Relaxed structures: Ac2O3

Hydrostatic pressure was applied to Ac2O3. The atoms and the lattice relaxed at each pressure.

Ac2O3 (P-3m1), relaxed in PBEsol+SOC (VASP):
{"group": "P-3m1", "cell": {"a": 4.062, "c": 6.219}, "sites": [["Ac", "2d", "1/3", "2/3", 0.7559], ["O", "1a", 0, 0, 0], ["O", "2d", "1/3", "2/3", 0.3554]]}

Ac2O3 (P-3m1), relaxed in r2SCAN+rVV10 (VASP):
{"group": "P-3m1", "cell": {"a": 4.088, "c": 6.26}, "sites": [["Ac", "2d", "1/3", "2/3", 0.7559], ["O", "1a", 0, 0, 0], ["O", "2d", "1/3", "2/3", 0.3547]]}

Ac2O3 (P-3m1), at 4 GPa, relaxed in HSE06 (our DFT code):
{"group": "P-3m1", "cell": {"a": 4.051, "c": 6.171}, "sites": [["Ac", "2d", "1/3", "2/3", 0.7569], ["O", "1a", 0, 0, 0], ["O", "2d", "1/3", "2/3", 0.3541]]}

Ac2O3 (P-3m1), at 4 GPa, relaxed in PBEsol (our DFT code):
{"group": "P-3m1", "cell": {"a": 4.041, "c": 6.071}, "sites": [["Ac", "2d", "1/3", "2/3", 0.7591], ["O", "1a", 0, 0, 0], ["O", "2d", "1/3", "2/3", 0.353]]}

Ac2O3 (P-3m1), at 4 GPa, relaxed in r2SCAN (our DFT code):
{"group": "P-3m1", "cell": {"a": 4.07, "c": 6.164}, "sites": [["Ac", "2d", "1/3", "2/3", 0.7578], ["O", "1a", 0, 0, 0], ["O", "2d", "1/3", "2/3", 0.3534]]}

Ac2O3 (P-3m1), at 4 GPa, relaxed in PBEsol+SOC (VASP):
{"group": "P-3m1", "cell": {"a": 4.039, "c": 6.065}, "sites": [["Ac", "2d", "1/3", "2/3", 0.7593], ["O", "1a", 0, 0, 0], ["O", "2d", "1/3", "2/3", 0.353]]}

Ac2O3 (P-3m1), at 4 GPa, relaxed in r2SCAN+rVV10 (VASP):
{"group": "P-3m1", "cell": {"a": 4.065, "c": 6.109}, "sites": [["Ac", "2d", "1/3", "2/3", 0.7591], ["O", "1a", 0, 0, 0], ["O", "2d", "1/3", "2/3", 0.3524]]}

Ac2O3 (P-3m1), at 8 GPa, relaxed in HSE06 (our DFT code):
{"group": "P-3m1", "cell": {"a": 4.031, "c": 6.032}, "sites": [["Ac", "2d", "1/3", "2/3", 0.7598], ["O", "1a", 0, 0, 0], ["O", "2d", "1/3", "2/3", 0.3519]]}

Ac2O3 (P-3m1), at 8 GPa, relaxed in PBEsol (our DFT code):
{"group": "P-3m1", "cell": {"a": 4.024, "c": 5.926}, "sites": [["Ac", "2d", "1/3", "2/3", 0.7623], ["O", "1a", 0, 0, 0], ["O", "2d", "1/3", "2/3", 0.3503]]}

Ac2O3 (P-3m1), at 8 GPa, relaxed in PBEsol+SOC (VASP):
{"group": "P-3m1", "cell": {"a": 4.021, "c": 5.925}, "sites": [["Ac", "2d", "1/3", "2/3", 0.7624], ["O", "1a", 0, 0, 0], ["O", "2d", "1/3", "2/3", 0.3506]]}

Ac2O3 (P-3m1), at 8 GPa, relaxed in r2SCAN+rVV10 (VASP):
{"group": "P-3m1", "cell": {"a": 4.046, "c": 5.971}, "sites": [["Ac", "2d", "1/3", "2/3", 0.762], ["O", "1a", 0, 0, 0], ["O", "2d", "1/3", "2/3", 0.35]]}

Ac2O3 (P-3m1), at 12 GPa, relaxed in HSE06 (our DFT code):
{"group": "P-3m1", "cell": {"a": 4.016, "c": 5.903}, "sites": [["Ac", "2d", "1/3", "2/3", 0.7627], ["O", "1a", 0, 0, 0], ["O", "2d", "1/3", "2/3", 0.3495]]}

Ac2O3 (P-3m1), at 12 GPa, relaxed in PBEsol (our DFT code):
{"group": "P-3m1", "cell": {"a": 4.009, "c": 5.798}, "sites": [["Ac", "2d", "1/3", "2/3", 0.7653], ["O", "1a", 0, 0, 0], ["O", "2d", "1/3", "2/3", 0.3478]]}

Ac2O3 (P-3m1), at 12 GPa, relaxed in r2SCAN (our DFT code):
{"group": "P-3m1", "cell": {"a": 4.034, "c": 5.897}, "sites": [["Ac", "2d", "1/3", "2/3", 0.7635], ["O", "1a", 0, 0, 0], ["O", "2d", "1/3", "2/3", 0.3488]]}

Ac2O3 (P-3m1), at 12 GPa, relaxed in PBEsol+SOC (VASP):
{"group": "P-3m1", "cell": {"a": 4.006, "c": 5.801}, "sites": [["Ac", "2d", "1/3", "2/3", 0.7653], ["O", "1a", 0, 0, 0], ["O", "2d", "1/3", "2/3", 0.3482]]}

Ac2O3 (P-3m1), at 12 GPa, relaxed in r2SCAN+rVV10 (VASP):
{"group": "P-3m1", "cell": {"a": 4.031, "c": 5.849}, "sites": [["Ac", "2d", "1/3", "2/3", 0.7647], ["O", "1a", 0, 0, 0], ["O", "2d", "1/3", "2/3", 0.3476]]}

Ac2O3 (P-3m1), at 16 GPa, relaxed in HSE06 (our DFT code):
{"group": "P-3m1", "cell": {"a": 4.002, "c": 5.787}, "sites": [["Ac", "2d", "1/3", "2/3", 0.7653], ["O", "1a", 0, 0, 0], ["O", "2d", "1/3", "2/3", 0.3473]]}

Ac2O3 (P-3m1), at 16 GPa, relaxed in PBEsol (our DFT code):
{"group": "P-3m1", "cell": {"a": 3.995, "c": 5.688}, "sites": [["Ac", "2d", "1/3", "2/3", 0.7679], ["O", "1a", 0, 0, 0], ["O", "2d", "1/3", "2/3", 0.3455]]}

Ac2O3 (P-3m1), at 16 GPa, relaxed in r2SCAN (our DFT code):
{"group": "P-3m1", "cell": {"a": 4.02, "c": 5.785}, "sites": [["Ac", "2d", "1/3", "2/3", 0.766], ["O", "1a", 0, 0, 0], ["O", "2d", "1/3", "2/3", 0.3466]]}

Ac2O3 (P-3m1), at 16 GPa, relaxed in PBEsol+SOC (VASP):
{"group": "P-3m1", "cell": {"a": 3.992, "c": 5.692}, "sites": [["Ac", "2d", "1/3", "2/3", 0.7678], ["O", "1a", 0, 0, 0], ["O", "2d", "1/3", "2/3", 0.346]]}

Ac2O3 (P-3m1), at 16 GPa, relaxed in r2SCAN+rVV10 (VASP):
{"group": "P-3m1", "cell": {"a": 4.017, "c": 5.742}, "sites": [["Ac", "2d", "1/3", "2/3", 0.767], ["O", "1a", 0, 0, 0], ["O", "2d", "1/3", "2/3", 0.3455]]}
